Relaxed structures: TiAl3

In TiAl3, one Ti atom in 6 was replaced by Sc, Mn or Hf. All runs used one cell of 24 atoms, in which the atoms and the lattice relaxed.

TiAl3 (C2/m), relaxed in PBEsol (VASP):
{"group": "C2/m", "cell": {"a": 9.531, "b": 2.85, "c": 9.615, "beta": 96.49}, "sites": [["Al", "4i", 0.1154, 0.5, 0.6858], ["Al", "4i", 0.123, 0, 0.9404], ["Al", "4i", 0.1373, 0.5, 0.1936], ["Ti", "4i", 0.1305, 0, 0.4411]]}

Sc substituting for Ti in TiAl3 (C2/m), 1 in 6, relaxed in PBEsol (VASP):
24
Lattice="4.7972 4.2977 0.161 -4.7972 4.2977 -0.161 -1.4133 0 9.5497" pbc="T T T"
Al -1.27 2.872 0.528
Al -1.27 5.724 0.528
Al 3.54 4.298 0.697
Al 1.036 1.428 1.878
Al 1.069 4.298 1.926
Al 1.036 7.168 1.878
Al -1.561 1.467 2.928
Al -1.543 4.298 2.941
Al -1.561 7.128 2.928
Ti -4.137 4.298 4.093
Ti 0.582 2.843 4.24
Ti 0.582 5.753 4.24
Ti -2.046 2.908 5.278
Ti -2.046 5.688 5.278
Sc 2.767 4.298 5.459
Al 0.181 1.472 6.599
Al 0.102 4.298 6.596
Al 0.181 7.123 6.599
Al -2.45 1.465 7.7
Al -2.459 4.298 7.666
Al -2.45 7.13 7.7
Al -4.955 4.298 8.835
Al -0.143 2.875 9.039
Al -0.143 5.72 9.039

Sc substituting for Ti in TiAl3 (C2/m), 1 in 6, relaxed in r2SCAN (VASP):
24
Lattice="4.8012 4.2935 0.156 -4.8012 4.2935 -0.156 -1.4248 0 9.5599" pbc="T T T"
Al -1.275 2.869 0.53
Al -1.275 5.718 0.53
Al 3.54 4.293 0.696
Al 1.021 1.427 1.859
Al 1.051 4.293 1.904
Al 1.021 7.16 1.859
Al -1.585 1.467 2.911
Al -1.566 4.293 2.926
Al -1.585 7.12 2.911
Ti -4.158 4.293 4.092
Ti 0.57 2.842 4.239
Ti 0.57 5.745 4.239
Ti -2.043 2.904 5.291
Ti -2.043 5.683 5.291
Sc 2.771 4.293 5.465
Al 0.194 1.472 6.624
Al 0.108 4.293 6.625
Al 0.194 7.115 6.624
Al -2.449 1.464 7.731
Al -2.453 4.293 7.696
Al -2.449 7.123 7.731
Al -4.964 4.293 8.848
Al -0.148 2.871 9.049
Al -0.148 5.715 9.049

Mn substituting for Ti in TiAl3 (C2/m), 1 in 6, spin-polarized, relaxed in PBEsol (VASP):
24
Lattice="4.715 4.2635 0.1387 -4.715 4.2635 -0.1387 -1.4308 0 9.472" pbc="T T T"
Al -1.244 2.83 0.535
Al -1.244 5.697 0.535
Al 3.472 4.264 0.676
Al 1.008 4.264 1.832
Al 1.009 1.418 1.889
Al 1.009 7.109 1.889
Al -1.532 1.399 3.011
Al -1.545 4.264 2.958
Al -1.532 7.128 3.011
Ti -4.154 4.264 4.084
Ti 0.635 2.878 4.21
Ti 0.635 5.649 4.21
Ti -2.01 2.846 5.261
Ti -2.01 5.681 5.261
Mn 2.657 4.264 5.457
Al 0.067 1.395 6.493
Al 0.137 4.264 6.521
Al 0.067 7.132 6.493
Al -2.438 1.404 7.556
Al -2.449 4.264 7.596
Al -2.438 7.123 7.556
Al -4.906 4.264 8.802
Al -0.182 2.835 8.915
Al -0.182 5.692 8.915

Mn substituting for Ti in TiAl3 (C2/m), 1 in 6, spin-polarized, relaxed in r2SCAN (VASP):
24
Lattice="4.7301 4.267 0.1401 -4.7301 4.267 -0.1401 -1.4331 0 9.4957" pbc="T T T"
Al -1.254 2.837 0.535
Al -1.254 5.697 0.535
Al 3.48 4.267 0.681
Al 1.002 4.267 1.829
Al 0.998 1.417 1.866
Al 0.998 7.117 1.866
Al -1.57 4.267 2.945
Al -1.559 1.411 2.972
Al -1.559 7.123 2.972
Ti -4.167 4.267 4.082
Ti 0.602 2.862 4.202
Ti 0.602 5.672 4.202
Ti -2.006 2.848 5.276
Ti -2.006 5.686 5.276
Mn 2.692 4.267 5.479
Al 0.109 1.41 6.543
Al 0.109 7.124 6.543
Al 0.144 4.267 6.559
Al -2.426 1.422 7.623
Al -2.44 4.267 7.632
Al -2.426 7.112 7.623
Al -4.917 4.267 8.817
Al -0.175 2.844 8.947
Al -0.175 5.69 8.947

Hf substituting for Ti in TiAl3 (C2/m), 1 in 6, relaxed in PBEsol (VASP):
24
Lattice="4.7906 4.298 0.1589 -4.7906 4.298 -0.1589 -1.4155 0 9.5427" pbc="T T T"
Al -1.264 2.876 0.529
Al -1.264 5.72 0.529
Al 3.532 4.298 0.694
Al 1.041 1.431 1.876
Al 1.055 4.298 1.911
Al 1.041 7.165 1.876
Al -1.551 1.462 2.924
Al -1.551 7.134 2.924
Al -1.547 4.298 2.951
Ti -4.139 4.298 4.079
Ti 0.596 2.847 4.237
Ti 0.596 5.749 4.237
Ti -2.049 2.887 5.285
Ti -2.049 5.709 5.285
Hf 2.751 4.298 5.458
Al 0.167 1.461 6.591
Al 0.097 4.298 6.591
Al 0.167 7.135 6.591
Al -2.449 1.459 7.697
Al -2.463 4.298 7.655
Al -2.449 7.137 7.697
Al -4.95 4.298 8.838
Al -0.15 2.871 9.026
Al -0.15 5.726 9.026

Hf substituting for Ti in TiAl3 (C2/m), 1 in 6, relaxed in r2SCAN (VASP):
24
Lattice="4.7935 4.2946 0.1568 -4.7935 4.2946 -0.1568 -1.4207 0 9.5518" pbc="T T T"
Al -1.268 2.872 0.53
Al -1.268 5.717 0.53
Al 3.53 4.295 0.694
Al 1.029 1.431 1.859
Al 1.041 4.295 1.893
Al 1.029 7.158 1.859
Al -1.572 1.458 2.912
Al -1.566 4.295 2.932
Al -1.572 7.131 2.912
Ti -4.154 4.295 4.074
Ti 0.584 2.848 4.236
Ti 0.584 5.741 4.236
Ti -2.04 2.887 5.298
Ti -2.04 5.702 5.298
Hf 2.76 4.295 5.469
Al 0.181 1.459 6.613
Al 0.112 4.295 6.619
Al 0.181 7.13 6.613
Al -2.445 1.456 7.721
Al -2.455 4.295 7.683
Al -2.445 7.133 7.721
Al -4.953 4.295 8.848
Al -0.151 2.867 9.035
Al -0.151 5.722 9.035
